Relaxed structures: Rh3Si2

Biaxial strain was applied to Rh3Si2 in the (10-10) plane. Positive strain is tensile. The atoms and the rest of the lattice relaxed, so that the only stress is the imposed one.

Rh3Si2 (P-3m1), -3% biaxial strain in the (10-10) plane, relaxed in PBEsol (GPAW):
{"group": "C2/m", "cell": {"a": 7.093, "b": 3.848, "c": 4.919, "beta": 90.97}, "sites": [["Rh", "2a", 0, 0, 0], ["Rh", "4i", 0.1641, 0.5, 0.6736], ["Si", "4i", 0.166, 0.5, 0.1945]]}

Rh3Si2 (P-3m1), -1.5% biaxial strain in the (10-10) plane, relaxed in PBEsol (GPAW):
{"group": "C2/m", "cell": {"a": 6.977, "b": 3.907, "c": 4.995, "beta": 90.44}, "sites": [["Rh", "2a", 0, 0, 0], ["Rh", "4i", 0.1654, 0.5, 0.6735], ["Si", "4i", 0.1662, 0.5, 0.1969]]}

Rh3Si2 (P-3m1), +1.5% biaxial strain in the (10-10) plane, relaxed in PBEsol (GPAW):
{"group": "C2/m", "cell": {"a": 6.777, "b": 4.026, "c": 5.147, "beta": 90.34}, "sites": [["Rh", "2a", 0, 0, 0], ["Rh", "4i", 0.1679, 0.5, 0.3273], ["Si", "4i", 0.1672, 0.5, 0.7972]]}

Rh3Si2 (P-3m1), +3% biaxial strain in the (10-10) plane, relaxed in PBEsol (GPAW):
{"group": "C2/m", "cell": {"a": 6.689, "b": 4.086, "c": 5.223, "beta": 90.61}, "sites": [["Rh", "2a", 0, 0, 0], ["Rh", "4i", 0.1691, 0.5, 0.328], ["Si", "4i", 0.168, 0.5, 0.7937]]}

Rh3Si2 (P-3m1), +3% biaxial strain in the (10-10) plane, other dimensions held, relaxed in PBEsol (GPAW):
{"group": "C2/m", "cell": {"a": 6.871, "b": 4.086, "c": 5.223, "beta": 90.0}, "sites": [["Rh", "2a", 0, 0, 0], ["Rh", "4i", 0.1672, 0.5, 0.6743], ["Si", "4i", 0.1678, 0.5, 0.2063]]}
